Relaxed structures: GeSe

Sheets with different numbers of (100) layers were taken from layered GeSe, stacked as in the bulk. Each sheet stands free in vacuum, and its atoms and in-plane lattice relaxed.

A sheet of GeSe (Pnma), 3 layers, relaxed in rev-vdW-DF2 (Quantum ESPRESSO):
12
Lattice="3.917 0 0 0 4.3314 0 0 0 26.8142" pbc="T T F"
Se 0.979 2.112 6.625
Ge 2.938 3.856 6.565
Se 2.938 4.277 9.077
Ge 0.979 1.689 9.161
Ge 2.938 2.664 12.044
Se 0.979 0.059 12.231
Se 2.938 2.225 14.583
Ge 0.979 0.499 14.77
Se 0.979 2.111 17.738
Ge 2.938 3.854 17.653
Ge 0.979 1.69 20.249
Se 2.938 4.278 20.189
